Relaxed structures: Ti5TaAl6

In Ti5TaAl6, one Ti atom in 15 (next to 8 Al, 1 Ta and 3 Ti) was replaced by V or Zr. All runs used one cell of 36 atoms, in which the atoms and the lattice relaxed.

Ti5TaAl6 (Cmmm), relaxed in r2SCAN+D3(BJ)-ATM:
{"group": "Cmmm", "cell": {"a": 5.603, "b": 8.112, "c": 8.408}, "sites": [["Al", "4e", 0.25, 0.25, 0], ["Al", "8m", 0.25, 0.25, 0.3334], ["Ta", "2c", 0, 0.5, 0.5], ["Ti", "2d", 0, 0, 0.5], ["Ti", "4k", 0, 0, 0.1669], ["Ti", "4l", 0, 0.5, 0.1675]]}

Ti5TaAl6 (Cmmm), relaxed in HISS:
{"group": "Cmmm", "cell": {"a": 5.594, "b": 8.153, "c": 8.435}, "sites": [["Al", "4e", 0.25, 0.25, 0], ["Al", "8m", 0.25, 0.25, 0.3341], ["Ta", "2c", 0, 0.5, 0.5], ["Ti", "2d", 0, 0, 0.5], ["Ti", "4k", 0, 0, 0.1669], ["Ti", "4l", 0, 0.5, 0.1677]]}

Ti5TaAl6 (Cmmm), relaxed in HSE06:
{"group": "Cmmm", "cell": {"a": 5.612, "b": 8.145, "c": 8.457}, "sites": [["Al", "4e", 0.25, 0.25, 0], ["Al", "8m", 0.25, 0.25, 0.3338], ["Ta", "2c", 0, 0.5, 0.5], ["Ti", "2d", 0, 0, 0.5], ["Ti", "4k", 0, 0, 0.1674], ["Ti", "4l", 0, 0.5, 0.1681]]}

V substituting for Ti (next to 8 Al, 1 Ta and 3 Ti) in Ti5TaAl6 (Cmmm), 1 in 15, relaxed in r2SCAN:
{"group": "Cmm2", "cell": {"a": 8.14, "b": 16.817, "c": 8.417}, "sites": [["Al", "4c", 0.25, 0.25, 0.3334], ["Al", "4c", 0.25, 0.25, 0.6672], ["Al", "4c", 0.25, 0.25, 0.999], ["Al", "8f", 0.2485, 0.0824, 0.9984], ["Al", "8f", 0.2487, 0.0829, 0.3336], ["Al", "8f", 0.2491, 0.0825, 0.6684], ["Ta", "2a", 0, 0, 0.5049], ["Ta", "4e", 0, 0.3337, 0.4998], ["Ti", "2a", 0, 0, 0.1633], ["Ti", "2b", 0, 0.5, 0.1667], ["Ti", "2b", 0, 0.5, 0.501], ["Ti", "2b", 0, 0.5, 0.8335], ["Ti", "4e", 0, 0.164, 0.8326], ["Ti", "4e", 0, 0.1667, 0.5005], ["Ti", "4e", 0, 0.1669, 0.1663], ["Ti", "4e", 0, 0.3338, 0.1674], ["Ti", "4e", 0, 0.3339, 0.8322], ["V", "2a", 0, 0, 0.8327]]}

V substituting for Ti (next to 8 Al, 1 Ta and 3 Ti) in Ti5TaAl6 (Cmmm), 1 in 15, relaxed in PBEsol:
{"group": "Cmm2", "cell": {"a": 8.095, "b": 16.736, "c": 8.365}, "sites": [["Al", "4c", 0.25, 0.25, 0.0009], ["Al", "4c", 0.25, 0.25, 0.3326], ["Al", "4c", 0.25, 0.25, 0.667], ["Al", "8f", 0.2483, 0.4176, 0.0016], ["Al", "8f", 0.2488, 0.417, 0.6668], ["Al", "8f", 0.249, 0.4175, 0.3313], ["Ta", "2b", 0, 0.5, 0.4954], ["Ta", "4e", 0, 0.1663, 0.5002], ["Ti", "2a", 0, 0, 0.1662], ["Ti", "2a", 0, 0, 0.4991], ["Ti", "2a", 0, 0, 0.8336], ["Ti", "2b", 0, 0.5, 0.8367], ["Ti", "4e", 0, 0.1662, 0.8328], ["Ti", "4e", 0, 0.1662, 0.1675], ["Ti", "4e", 0, 0.333, 0.8337], ["Ti", "4e", 0, 0.3332, 0.4997], ["Ti", "4e", 0, 0.3358, 0.1671], ["V", "2b", 0, 0.5, 0.1671]]}

V substituting for Ti (next to 8 Al, 1 Ta and 3 Ti) in Ti5TaAl6 (Cmmm), 1 in 15, relaxed in r2SCAN+D3(BJ)-ATM:
{"group": "Cmm2", "cell": {"a": 8.105, "b": 16.757, "c": 8.383}, "sites": [["Al", "4c", 0.25, 0.25, 0.001], ["Al", "4c", 0.25, 0.25, 0.3326], ["Al", "4c", 0.25, 0.25, 0.6668], ["Al", "8f", 0.2484, 0.4176, 0.0015], ["Al", "8f", 0.2488, 0.4171, 0.6666], ["Al", "8f", 0.2491, 0.4175, 0.3315], ["Ta", "2b", 0, 0.5, 0.4952], ["Ta", "4e", 0, 0.1663, 0.5002], ["Ti", "2a", 0, 0, 0.1664], ["Ti", "2a", 0, 0, 0.499], ["Ti", "2a", 0, 0, 0.8335], ["Ti", "2b", 0, 0.5, 0.8367], ["Ti", "4e", 0, 0.1662, 0.8328], ["Ti", "4e", 0, 0.1662, 0.1676], ["Ti", "4e", 0, 0.333, 0.8337], ["Ti", "4e", 0, 0.3332, 0.4996], ["Ti", "4e", 0, 0.3359, 0.1673], ["V", "2b", 0, 0.5, 0.1671]]}

V substituting for Ti (next to 8 Al, 1 Ta and 3 Ti) in Ti5TaAl6 (Cmmm), 1 in 15, relaxed in HISS:
{"group": "Cmm2", "cell": {"a": 8.151, "b": 16.759, "c": 8.388}, "sites": [["Al", "4c", 0.25, 0.25, 0.0017], ["Al", "4c", 0.25, 0.25, 0.3326], ["Al", "4c", 0.25, 0.25, 0.6665], ["Al", "8f", 0.2487, 0.4173, 0.666], ["Al", "8f", 0.2488, 0.4176, 0.0015], ["Al", "8f", 0.2493, 0.4175, 0.332], ["Ta", "2b", 0, 0.5, 0.4944], ["Ta", "4e", 0, 0.1662, 0.5001], ["Ti", "2a", 0, 0, 0.1665], ["Ti", "2a", 0, 0, 0.4983], ["Ti", "2a", 0, 0, 0.8337], ["Ti", "2b", 0, 0.5, 0.8375], ["Ti", "4e", 0, 0.1658, 0.1673], ["Ti", "4e", 0, 0.166, 0.8336], ["Ti", "4e", 0, 0.3333, 0.499], ["Ti", "4e", 0, 0.3334, 0.8351], ["Ti", "4e", 0, 0.3365, 0.1665], ["V", "2b", 0, 0.5, 0.1666]]}

V substituting for Ti (next to 8 Al, 1 Ta and 3 Ti) in Ti5TaAl6 (Cmmm), 1 in 15, relaxed in HSE06:
{"group": "Cmm2", "cell": {"a": 8.141, "b": 16.797, "c": 8.418}, "sites": [["Al", "4c", 0.25, 0.25, 0.0015], ["Al", "4c", 0.25, 0.25, 0.3326], ["Al", "4c", 0.25, 0.25, 0.6666], ["Al", "8f", 0.2487, 0.4172, 0.6662], ["Al", "8f", 0.2488, 0.4176, 0.0016], ["Al", "8f", 0.2493, 0.4175, 0.3317], ["Ta", "2b", 0, 0.5, 0.4943], ["Ta", "4e", 0, 0.1663, 0.5002], ["Ti", "2a", 0, 0, 0.167], ["Ti", "2a", 0, 0, 0.4984], ["Ti", "2a", 0, 0, 0.8329], ["Ti", "2b", 0, 0.5, 0.8373], ["Ti", "4e", 0, 0.1659, 0.1679], ["Ti", "4e", 0, 0.1661, 0.8329], ["Ti", "4e", 0, 0.3333, 0.8342], ["Ti", "4e", 0, 0.3333, 0.4991], ["Ti", "4e", 0, 0.3364, 0.1675], ["V", "2b", 0, 0.5, 0.167]]}

Zr substituting for Ti (next to 8 Al, 1 Ta and 3 Ti) in Ti5TaAl6 (Cmmm), 1 in 15, relaxed in r2SCAN:
{"group": "Cmm2", "cell": {"a": 8.166, "b": 16.937, "c": 8.488}, "sites": [["Al", "4c", 0.25, 0.25, 0.3342], ["Al", "4c", 0.25, 0.25, 0.6662], ["Al", "4c", 0.25, 0.25, 0.999], ["Al", "8f", 0.2468, 0.0848, 0.9971], ["Al", "8f", 0.2474, 0.0846, 0.3367], ["Al", "8f", 0.2486, 0.0837, 0.6666], ["Ta", "2b", 0, 0.5, 0.5056], ["Ta", "4e", 0, 0.1672, 0.5], ["Ti", "2a", 0, 0, 0.1676], ["Ti", "2a", 0, 0, 0.5014], ["Ti", "2a", 0, 0, 0.8323], ["Ti", "2b", 0, 0.5, 0.8284], ["Ti", "4e", 0, 0.1669, 0.1676], ["Ti", "4e", 0, 0.1674, 0.8317], ["Ti", "4e", 0, 0.3306, 0.1667], ["Ti", "4e", 0, 0.3337, 0.4999], ["Ti", "4e", 0, 0.3338, 0.8327], ["Zr", "2b", 0, 0.5, 0.167]]}

Zr substituting for Ti (next to 8 Al, 1 Ta and 3 Ti) in Ti5TaAl6 (Cmmm), 1 in 15, relaxed in PBEsol:
{"group": "Cmm2", "cell": {"a": 8.119, "b": 16.854, "c": 8.433}, "sites": [["Al", "4c", 0.25, 0.25, 0.3337], ["Al", "4c", 0.25, 0.25, 0.6665], ["Al", "4c", 0.25, 0.25, 0.9991], ["Al", "8f", 0.2468, 0.0848, 0.9973], ["Al", "8f", 0.2474, 0.0846, 0.3362], ["Al", "8f", 0.2486, 0.0837, 0.667], ["Ta", "2b", 0, 0.5, 0.5054], ["Ta", "4e", 0, 0.1672, 0.5], ["Ti", "2a", 0, 0, 0.1674], ["Ti", "2a", 0, 0, 0.5014], ["Ti", "2a", 0, 0, 0.8326], ["Ti", "2b", 0, 0.5, 0.829], ["Ti", "4e", 0, 0.1669, 0.1673], ["Ti", "4e", 0, 0.1674, 0.832], ["Ti", "4e", 0, 0.3307, 0.1664], ["Ti", "4e", 0, 0.3338, 0.4998], ["Ti", "4e", 0, 0.3338, 0.833], ["Zr", "2b", 0, 0.5, 0.1667]]}

Zr substituting for Ti (next to 8 Al, 1 Ta and 3 Ti) in Ti5TaAl6 (Cmmm), 1 in 15, relaxed in r2SCAN+D3(BJ)-ATM:
{"group": "Cmm2", "cell": {"a": 8.13, "b": 16.877, "c": 8.453}, "sites": [["Al", "4c", 0.25, 0.25, 0.334], ["Al", "4c", 0.25, 0.25, 0.6664], ["Al", "4c", 0.25, 0.25, 0.999], ["Al", "8f", 0.2468, 0.0848, 0.9971], ["Al", "8f", 0.2474, 0.0846, 0.3365], ["Al", "8f", 0.2486, 0.0837, 0.6668], ["Ta", "2b", 0, 0.5, 0.5055], ["Ta", "4e", 0, 0.1672, 0.5001], ["Ti", "2a", 0, 0, 0.1675], ["Ti", "2a", 0, 0, 0.5014], ["Ti", "2a", 0, 0, 0.8325], ["Ti", "2b", 0, 0.5, 0.8287], ["Ti", "4e", 0, 0.1669, 0.1674], ["Ti", "4e", 0, 0.1674, 0.8319], ["Ti", "4e", 0, 0.3307, 0.1666], ["Ti", "4e", 0, 0.3338, 0.4999], ["Ti", "4e", 0, 0.3338, 0.8328], ["Zr", "2b", 0, 0.5, 0.1668]]}

Zr substituting for Ti (next to 8 Al, 1 Ta and 3 Ti) in Ti5TaAl6 (Cmmm), 1 in 15, relaxed in HISS:
{"group": "Cmm2", "cell": {"a": 8.176, "b": 16.853, "c": 8.478}, "sites": [["Al", "4c", 0.25, 0.25, 0.3351], ["Al", "4c", 0.25, 0.25, 0.6656], ["Al", "4c", 0.25, 0.25, 0.9986], ["Al", "8f", 0.2469, 0.0847, 0.9973], ["Al", "8f", 0.2475, 0.0845, 0.337], ["Al", "8f", 0.2485, 0.0838, 0.6661], ["Ta", "2b", 0, 0.5, 0.5068], ["Ta", "4e", 0, 0.1672, 0.5], ["Ti", "2a", 0, 0, 0.1674], ["Ti", "2a", 0, 0, 0.5013], ["Ti", "2a", 0, 0, 0.8328], ["Ti", "2b", 0, 0.5, 0.8277], ["Ti", "4e", 0, 0.167, 0.1676], ["Ti", "4e", 0, 0.1674, 0.8316], ["Ti", "4e", 0, 0.3298, 0.1665], ["Ti", "4e", 0, 0.3336, 0.8323], ["Ti", "4e", 0, 0.3337, 0.5002], ["Zr", "2b", 0, 0.5, 0.1671]]}

Zr substituting for Ti (next to 8 Al, 1 Ta and 3 Ti) in Ti5TaAl6 (Cmmm), 1 in 15, relaxed in HSE06:
{"group": "Cmm2", "cell": {"a": 8.165, "b": 16.906, "c": 8.499}, "sites": [["Al", "4c", 0.25, 0.25, 0.3346], ["Al", "4c", 0.25, 0.25, 0.6659], ["Al", "4c", 0.25, 0.25, 0.9988], ["Al", "8f", 0.2469, 0.0847, 0.9972], ["Al", "8f", 0.2476, 0.0846, 0.3368], ["Al", "8f", 0.2486, 0.0838, 0.6664], ["Ta", "2b", 0, 0.5, 0.5063], ["Ta", "4e", 0, 0.1672, 0.5001], ["Ti", "2a", 0, 0, 0.1679], ["Ti", "2a", 0, 0, 0.5014], ["Ti", "2a", 0, 0, 0.8321], ["Ti", "2b", 0, 0.5, 0.8278], ["Ti", "4e", 0, 0.167, 0.1679], ["Ti", "4e", 0, 0.1675, 0.8313], ["Ti", "4e", 0, 0.3301, 0.167], ["Ti", "4e", 0, 0.3337, 0.832], ["Ti", "4e", 0, 0.3337, 0.5001], ["Zr", "2b", 0, 0.5, 0.1673]]}
